Relaxed structures: GaSb

One point defect at a time was put into GaSb: Sb vacancy; Ga-on-Sb antisite. The perfect cell has 32 atoms. Its lattice was held, and the atoms relaxed.

GaSb (P42/mnm), relaxed in BEEF-vdW (VASP):
{"group": "P4_2/mnm", "cell": {"a": 7.645, "c": 4.442}, "sites": [["Ga", "4g", 0.1762, 0.8238, 0], ["Sb", "4f", 0.182, 0.182, 0]]}

A neutral Sb vacancy in GaSb (P42/mnm), 32-atom cell, relaxed in r2SCAN (VASP):
{"group": "Imm2", "cell": {"a": 10.599, "b": 17.362, "c": 10.599}, "sites": [["Ga", "4c", 0.1747, 0.5, 0.9872], ["Ga", "4c", 0.1949, 0, 0.0297], ["Ga", "4d", 0, 0.089, 0.6909], ["Ga", "4d", 0, 0.1275, 0.3296], ["Ga", "4d", 0, 0.3691, 0.6732], ["Ga", "4d", 0, 0.3774, 0.3192], ["Ga", "8e", 0.1703, 0.2538, 0.9945], ["Sb", "2a", 0, 0, 0.1852], ["Sb", "2b", 0, 0.5, 0.1728], ["Sb", "2b", 0, 0.5, 0.8061], ["Sb", "4d", 0, 0.2371, 0.809], ["Sb", "4d", 0, 0.2503, 0.1817], ["Sb", "8e", 0.1813, 0.1229, 0.5051], ["Sb", "8e", 0.1842, 0.3713, 0.4948]]}

A neutral Sb vacancy in GaSb (P42/mnm), 32-atom cell, relaxed in PBEsol (VASP):
{"group": "Imm2", "cell": {"a": 10.562, "b": 17.307, "c": 10.562}, "sites": [["Ga", "4c", 0.1764, 0.5, 0.9861], ["Ga", "4c", 0.1892, 0, 0.0213], ["Ga", "4d", 0, 0.087, 0.7006], ["Ga", "4d", 0, 0.1273, 0.3314], ["Ga", "4d", 0, 0.3698, 0.6711], ["Ga", "4d", 0, 0.3771, 0.3175], ["Ga", "8e", 0.1704, 0.2543, 0.9929], ["Sb", "2a", 0, 0, 0.1861], ["Sb", "2b", 0, 0.5, 0.171], ["Sb", "2b", 0, 0.5, 0.8059], ["Sb", "4d", 0, 0.2372, 0.8073], ["Sb", "4d", 0, 0.2493, 0.1812], ["Sb", "8e", 0.1793, 0.1229, 0.5107], ["Sb", "8e", 0.1847, 0.3715, 0.4931]]}

A neutral Sb vacancy in GaSb (P42/mnm), 32-atom cell, relaxed in BEEF-vdW (VASP):
{"group": "Imm2", "cell": {"a": 10.812, "b": 17.766, "c": 10.812}, "sites": [["Ga", "4c", 0.1771, 0.5, 0.9854], ["Ga", "4c", 0.1941, 0, 0.0261], ["Ga", "4d", 0, 0.0905, 0.7021], ["Ga", "4d", 0, 0.1275, 0.3302], ["Ga", "4d", 0, 0.3709, 0.6713], ["Ga", "4d", 0, 0.3775, 0.3168], ["Ga", "8e", 0.1703, 0.2551, 0.9926], ["Sb", "2a", 0, 0, 0.1848], ["Sb", "2b", 0, 0.5, 0.1701], ["Sb", "2b", 0, 0.5, 0.8065], ["Sb", "4d", 0, 0.2404, 0.8084], ["Sb", "4d", 0, 0.2497, 0.1808], ["Sb", "8e", 0.1793, 0.123, 0.509], ["Sb", "8e", 0.1842, 0.3709, 0.4931]]}

A neutral Ga-on-Sb antisite in GaSb (P42/mnm), 32-atom cell, relaxed in r2SCAN (VASP):
{"group": "Imm2", "cell": {"a": 10.599, "b": 17.362, "c": 10.599}, "sites": [["Ga", "2b", 0, 0.5, 0.8154], ["Ga", "4c", 0.1669, 0.5, 0.9884], ["Ga", "4c", 0.1761, 0, 0.9988], ["Ga", "4d", 0, 0.125, 0.6746], ["Ga", "4d", 0, 0.1252, 0.3233], ["Ga", "4d", 0, 0.3755, 0.3274], ["Ga", "4d", 0, 0.3826, 0.6874], ["Ga", "8e", 0.1757, 0.2497, 0.9985], ["Sb", "2a", 0, 0, 0.1814], ["Sb", "2a", 0, 0, 0.8165], ["Sb", "2b", 0, 0.5, 0.1833], ["Sb", "4d", 0, 0.2505, 0.8155], ["Sb", "4d", 0, 0.2509, 0.1827], ["Sb", "8e", 0.1813, 0.3751, 0.5051], ["Sb", "8e", 0.1837, 0.124, 0.4981]]}

A neutral Ga-on-Sb antisite in GaSb (P42/mnm), 32-atom cell, relaxed in PBEsol (VASP):
{"group": "Imm2", "cell": {"a": 10.562, "b": 17.307, "c": 10.562}, "sites": [["Ga", "2a", 0, 0, 0.8157], ["Ga", "4c", 0.1672, 0, 0.9863], ["Ga", "4c", 0.1765, 0.5, 0.9986], ["Ga", "4d", 0, 0.1173, 0.6878], ["Ga", "4d", 0, 0.1243, 0.327], ["Ga", "4d", 0, 0.3747, 0.3235], ["Ga", "4d", 0, 0.3749, 0.6752], ["Ga", "8e", 0.1761, 0.2502, 0.9983], ["Sb", "2a", 0, 0, 0.182], ["Sb", "2b", 0, 0.5, 0.1813], ["Sb", "2b", 0, 0.5, 0.817], ["Sb", "4d", 0, 0.2491, 0.1825], ["Sb", "4d", 0, 0.2493, 0.8158], ["Sb", "8e", 0.1807, 0.125, 0.5055], ["Sb", "8e", 0.1833, 0.3762, 0.4989]]}

A neutral Ga-on-Sb antisite in GaSb (P42/mnm), 32-atom cell, relaxed in BEEF-vdW (VASP):
{"group": "Imm2", "cell": {"a": 10.812, "b": 17.766, "c": 10.812}, "sites": [["Ga", "2a", 0, 0, 0.8164], ["Ga", "4c", 0.1682, 0, 0.9934], ["Ga", "4c", 0.1769, 0.5, 0.9976], ["Ga", "4d", 0, 0.118, 0.688], ["Ga", "4d", 0, 0.1253, 0.3279], ["Ga", "4d", 0, 0.3748, 0.3213], ["Ga", "4d", 0, 0.3752, 0.6746], ["Ga", "8e", 0.1763, 0.2505, 0.9977], ["Sb", "2a", 0, 0, 0.1862], ["Sb", "2b", 0, 0.5, 0.1798], ["Sb", "2b", 0, 0.5, 0.816], ["Sb", "4d", 0, 0.2489, 0.1817], ["Sb", "4d", 0, 0.25, 0.8159], ["Sb", "8e", 0.181, 0.125, 0.5055], ["Sb", "8e", 0.1829, 0.3758, 0.497]]}
